Monoclinic HfTa3Si3Ge from first principles

HfTa3Si3Ge was modelled from HfTi3Si3Ge (Pm; itself made from TiSi by substitution) by replacing Ti by Ta.

VASP relaxed the cell in PBE, with PBE PAW potentials (Si, Ge_d, Hf_pv, Ta_pv), a 500 eV cutoff, Gaussian smearing of 0.1 eV. A copy was also relaxed with the machine-learned potential MACE-MPA-0.

Computing times, on virtual CPUs of a shared server
Method | k-points | One run
PBE (VASP) | 7×9×5 | 3.3 min on 1 CPU
MACE-MPA-0 | n/a | under 1 s on 1 CPU
One run is the wall time to compute the 8-atom cell from scratch, at fixed geometry with those k-points, plus any analysis of its bands, orbitals and charges, which differs between methods.

The density of states is a broadened average over interpolated bands, and can be 20% or more from the value at the Fermi level itself.

data_HfTa3Si3Ge
_symmetry_space_group_name_H-M 'Pm'
_symmetry_Int_Tables_number 6
_cell_length_a 5.082
_cell_length_b 3.839
_cell_length_c 6.626
_cell_angle_alpha 90
_cell_angle_beta 90.53
_cell_angle_gamma 90
loop_
_atom_site_label
_atom_site_fract_x
_atom_site_fract_y
_atom_site_fract_z
Si1 0.3526 0 0.1984
Si2 0.5637 0 0.7107
Si3 0.8329 0.5 0.7974
Ta1 0.566 0.5 0.4369
Ta2 0.3247 0.5 0.919
Ta3 0.8308 0 0.0631
Ge1 0.0498 0.5 0.2928
Hf1 0.0736 0 0.5817

At 0 K, MACE-MPA-0 finds no imaginary vibration in a supercell of 64 atoms.

Property | PBE | MACE-MPA-0
Formation energy (eV/atom) | −0.407 | −0.455
Volume per atom (Å³) | 16.16 | 15.91
Bulk modulus (GPa) | n/a | 178
Density of states at E_F (states/eV per atom) | 0.54 | n/a

It has no band gap in PBE, and the states at the Fermi level are mainly Ta d.